Relaxed structures: Hf4MnRh3

A uniaxial stress strained Hf4MnRh3 along [110]. Positive strain is tensile. The atoms and the rest of the lattice relaxed, so that the only stress is the imposed one.

Hf4MnRh3 (P4/mmm), relaxed in r2SCAN:
{"group": "P4/mmm", "cell": {"a": 3.254, "c": 12.675}, "sites": [["Hf", "2g", 0, 0, 0.1186], ["Hf", "2g", 0, 0, 0.3736], ["Mn", "1c", 0.5, 0.5, 0], ["Rh", "1d", 0.5, 0.5, 0.5], ["Rh", "2h", 0.5, 0.5, 0.2512]]}

Hf4MnRh3 (P4/mmm), relaxed in r2SCAN+rVV10+SOC:
{"group": "P4/mmm", "cell": {"a": 3.241, "c": 12.627}, "sites": [["Hf", "2g", 0, 0, 0.1186], ["Hf", "2g", 0, 0, 0.3735], ["Mn", "1c", 0.5, 0.5, 0], ["Rh", "1d", 0.5, 0.5, 0.5], ["Rh", "2h", 0.5, 0.5, 0.251]]}

Hf4MnRh3 (P4/mmm), relaxed in HSE06:
{"group": "P4/mmm", "cell": {"a": 3.261, "c": 12.668}, "sites": [["Hf", "2g", 0, 0, 0.1185], ["Hf", "2g", 0, 0, 0.3736], ["Mn", "1c", 0.5, 0.5, 0], ["Rh", "1d", 0.5, 0.5, 0.5], ["Rh", "2h", 0.5, 0.5, 0.2528]]}

Hf4MnRh3 (P4/mmm), +0.8% uniaxial strain along [110], relaxed in r2SCAN:
{"group": "Cmmm", "cell": {"a": 4.589, "b": 4.639, "c": 12.645}, "sites": [["Hf", "4k", 0, 0, 0.1188], ["Hf", "4k", 0, 0, 0.3737], ["Mn", "2b", 0, 0.5, 0], ["Rh", "2c", 0, 0.5, 0.5], ["Rh", "4l", 0, 0.5, 0.2514]]}

Hf4MnRh3 (P4/mmm), +0.8% uniaxial strain along [110], relaxed in PBEsol:
{"group": "Cmmm", "cell": {"a": 4.537, "b": 4.56, "c": 12.719}, "sites": [["Hf", "4k", 0, 0, 0.1179], ["Hf", "4k", 0, 0, 0.3733], ["Mn", "2b", 0, 0.5, 0], ["Rh", "2c", 0, 0.5, 0.5], ["Rh", "4l", 0, 0.5, 0.2493]]}

Hf4MnRh3 (P4/mmm), +0.8% uniaxial strain along [110], relaxed in HSE06:
{"group": "Cmmm", "cell": {"a": 4.596, "b": 4.649, "c": 12.65}, "sites": [["Hf", "4k", 0, 0, 0.1186], ["Hf", "4k", 0, 0, 0.3736], ["Mn", "2b", 0, 0.5, 0], ["Rh", "2c", 0, 0.5, 0.5], ["Rh", "4l", 0, 0.5, 0.2529]]}

Hf4MnRh3 (P4/mmm), +1.6% uniaxial strain along [110], relaxed in r2SCAN:
{"group": "Cmmm", "cell": {"a": 4.575, "b": 4.676, "c": 12.62}, "sites": [["Hf", "4k", 0, 0, 0.1189], ["Hf", "4k", 0, 0, 0.3737], ["Mn", "2b", 0, 0.5, 0], ["Rh", "2c", 0, 0.5, 0.5], ["Rh", "4l", 0, 0.5, 0.2516]]}

Hf4MnRh3 (P4/mmm), +1.6% uniaxial strain along [110], relaxed in HSE06:
{"group": "Cmmm", "cell": {"a": 4.581, "b": 4.685, "c": 12.631}, "sites": [["Hf", "4k", 0, 0, 0.1187], ["Hf", "4k", 0, 0, 0.3737], ["Mn", "2b", 0, 0.5, 0], ["Rh", "2c", 0, 0.5, 0.5], ["Rh", "4l", 0, 0.5, 0.2531]]}

Hf4MnRh3 (P4/mmm), +2.4% uniaxial strain along [110], relaxed in r2SCAN:
{"group": "Cmmm", "cell": {"a": 4.561, "b": 4.713, "c": 12.597}, "sites": [["Hf", "4k", 0, 0, 0.119], ["Hf", "4k", 0, 0, 0.3737], ["Mn", "2b", 0, 0.5, 0], ["Rh", "2c", 0, 0.5, 0.5], ["Rh", "4l", 0, 0.5, 0.2518]]}

Hf4MnRh3 (P4/mmm), +2.4% uniaxial strain along [110], relaxed in PBEsol:
{"group": "Cmmm", "cell": {"a": 4.538, "b": 4.632, "c": 12.569}, "sites": [["Hf", "4k", 0, 0, 0.1187], ["Hf", "4k", 0, 0, 0.3736], ["Mn", "2b", 0, 0.5, 0], ["Rh", "2c", 0, 0.5, 0.5], ["Rh", "4l", 0, 0.5, 0.2504]]}

Hf4MnRh3 (P4/mmm), +2.4% uniaxial strain along [110], relaxed in r2SCAN+rVV10+SOC:
{"group": "Cmmm", "cell": {"a": 4.544, "b": 4.694, "c": 12.549}, "sites": [["Hf", "4k", 0, 0, 0.119], ["Hf", "4k", 0, 0, 0.3736], ["Mn", "2b", 0, 0.5, 0], ["Rh", "2c", 0, 0.5, 0.5], ["Rh", "4l", 0, 0.5, 0.2516]]}

Hf4MnRh3 (P4/mmm), +2.4% uniaxial strain along [110], relaxed in HSE06:
{"group": "Cmmm", "cell": {"a": 4.567, "b": 4.722, "c": 12.612}, "sites": [["Hf", "4k", 0, 0, 0.1188], ["Hf", "4k", 0, 0, 0.3738], ["Mn", "2b", 0, 0.5, 0], ["Rh", "2c", 0, 0.5, 0.5], ["Rh", "4l", 0, 0.5, 0.2532]]}

Hf4MnRh3 (P4/mmm), +2.4% uniaxial strain along [110], other dimensions held, relaxed in r2SCAN:
{"group": "Cmmm", "cell": {"a": 4.602, "b": 4.713, "c": 12.675}, "sites": [["Hf", "4k", 0, 0, 0.119], ["Hf", "4k", 0, 0, 0.3737], ["Mn", "2b", 0, 0.5, 0], ["Rh", "2c", 0, 0.5, 0.5], ["Rh", "4l", 0, 0.5, 0.2521]]}

Hf4MnRh3 (P4/mmm), +2.4% uniaxial strain along [110], other dimensions held, relaxed in PBEsol:
{"group": "Cmmm", "cell": {"a": 4.524, "b": 4.632, "c": 12.841}, "sites": [["Hf", "4k", 0, 0, 0.1178], ["Hf", "4k", 0, 0, 0.3733], ["Mn", "2b", 0, 0.5, 0], ["Rh", "2c", 0, 0.5, 0.5], ["Rh", "4l", 0, 0.5, 0.2496]]}

Hf4MnRh3 (P4/mmm), +2.4% uniaxial strain along [110], other dimensions held, relaxed in HSE06:
{"group": "Cmmm", "cell": {"a": 4.612, "b": 4.722, "c": 12.669}, "sites": [["Hf", "4k", 0, 0, 0.1189], ["Hf", "4k", 0, 0, 0.3738], ["Mn", "2b", 0, 0.5, 0], ["Rh", "2c", 0, 0.5, 0.5], ["Rh", "4l", 0, 0.5, 0.2535]]}
